Computed properties of Ir3Pd3Ge2Si (P-6)

Ir3Pd3Ge2Si was modelled from Pt3Pd3Ge2Si (P-6; itself made from Pt2Ge by substitution) by replacing Pt by Ir.

The geometry is from r2SCAN (our DFT code, 500 eV cutoff) under symmetry constraints. Single-point runs followed with the hybrid HSE06 (our DFT code). Values from PBEsol (our DFT code) and the machine-learned potential PET-OMAD-S follow a separate relaxation.

Computing times, on virtual CPUs of a shared Intel Xeon server
Method | k-points | One run
r2SCAN (our DFT code) | 6×6×9 | 2.7 min on 1 CPU
r2SCAN (VASP) | 6×6×9 | not given
PBEsol (our DFT code) | 6×6×9 | 1.8 min on 1 CPU
MS-PBEl (VASP) | 6×6×9 | not given
r2SCAN+SOC (our DFT code) | 6×6×9 | 3.5 min on 2 CPUs
HSE06 (our DFT code) | 6×6×9 | 1.9 min on 8 CPUs
PET-OMAD-S | n/a | under 1 s on 1 CPU
PBEsol+DMFT (w2dynamics) | 10×8×8 | not given
One run is the wall time to compute the 9-atom cell from scratch, at fixed geometry with those k-points, plus any analysis of its bands, orbitals and charges, which differs between methods. DMFT's k-points and times are for primitive cells, which can have fewer atoms, and one run covers its bands and all the iterations of its loop.

HSE06 tends to make a metal's bands too wide and its moments too large, so a GGA is often nearer to measurement. The density of states is a broadened average over interpolated bands, and can be 20% or more from the value at the Fermi level itself.

{"space_group": "P-6 (No. 174)", "abc_angstrom": [6.351, 6.351, 3.816], "angles": [90, 90, 120], "sites": [["Si", "1e", 0.6667, 0.3333, 0], ["Ge", "1c", 0.3333, 0.6667, 0], ["Ge", "1b", 0, 0, 0.5], ["Pd", "3k", 0.6042, 0.0228, 0.5], ["Ir", "3j", 0.2656, 0.0039, 0]]}

Property | r2SCAN | HSE06 | PBEsol | PET-OMAD-S
Formation energy (eV/atom) | −0.351 | n/a | −0.363 | −0.393
Volume per atom (Å³) | 14.81 | n/a | 14.58 | 14.54
Bulk modulus (GPa) | n/a | n/a | 219 | 209
Density of states at E_F (states/eV per atom) | 0.60 | 0.46 | 0.66 | n/a
Shear modulus (GPa) | n/a | n/a | 52 | 53
Debye temperature from elasticity (K) | n/a | n/a | 269 | 273
Highest phonon at Γ (cm⁻¹) | n/a | n/a | 388 | 368

It has no band gap in r2SCAN, and the states at the Fermi level are mainly Ir d and Pd d. It has none in HSE06 either. Dynamical mean-field theory (PBEsol+DMFT in w2dynamics; U = 5.1 eV and J = 0.7 eV on Pd d) describes the paramagnet at 600 K. Such results depend on U and J. The paramagnet is a Fermi liquid. It has a mass enhancement of 1.0 and no large unscreened d moment.

At 0 K, PBEsol finds an imaginary vibration in a supercell of 144 atoms, which may only come from too few k-points.